Computed properties of Y6As5S (C2/m)

The starting structure is a calculated one from the Alexandria database (agm006121171).

r2SCAN: meta-GGA DFT (VASP), gave the structure
PBEsol: plane-wave DFT (GPAW), relaxed for itself
SevenNet-0: machine-learned potential, relaxed for itself

Computing times, on virtual CPUs of a shared Intel Xeon server
Method | k-points | One run
r2SCAN (VASP) | 6×6×5 | not given
r2SCAN (GPAW) | 6×6×5 | 12 min on 8 CPUs
PBEsol (GPAW) | 6×6×5 | 4.7 min on 8 CPUs
LAK (VASP) | 6×6×5 | not given
SCAN+rVV10 (VASP) | 6×6×5 | not given
SevenNet-0 | n/a | under 1 s on 1 CPU
One run is the wall time to compute the 12-atom cell from scratch, at fixed geometry with those k-points, plus any analysis of its bands, orbitals and charges, which differs between methods.

The formation energy's elemental references include the S8 molecule. The density of states is a broadened average over interpolated bands, and can be 20% or more from the value at the Fermi level itself.

The crystal is monoclinic (C2/m). Its primitive cell in POSCAR format:
Y6As5S
1.0
-7.076 0.0009 0.0003
3.5369 -6.1287 0.0003
1.1796 2.0425 6.6726
S As Y
1 5 6
Direct
0.5 0.5 0.5
0 0 0
0.6663 0.3337 0
0.3337 0.6663 0
0.8332 0.1668 0.5
0.1668 0.8332 0.5
0.2497 0.2497 0.7512
0.7503 0.7503 0.2488
0.0825 0.4165 0.2495
0.9175 0.5835 0.7505
0.5835 0.9175 0.7505
0.4165 0.0825 0.2495

Property | r2SCAN | PBEsol | SevenNet-0
Formation energy (eV/atom) | −1.952 | −1.719 | −1.653
Volume per atom (Å³) | 24.11 | 23.18 | 24.31
Bulk modulus (GPa) | n/a | n/a | 77
Density of states within 0.4 eV of E_F (states/eV per atom) | 0.16 | 0.17 | n/a

It has no band gap in r2SCAN, and the states at the Fermi level are mainly Y d.

At 0 K, SevenNet-0 finds no imaginary vibration at the zone centre.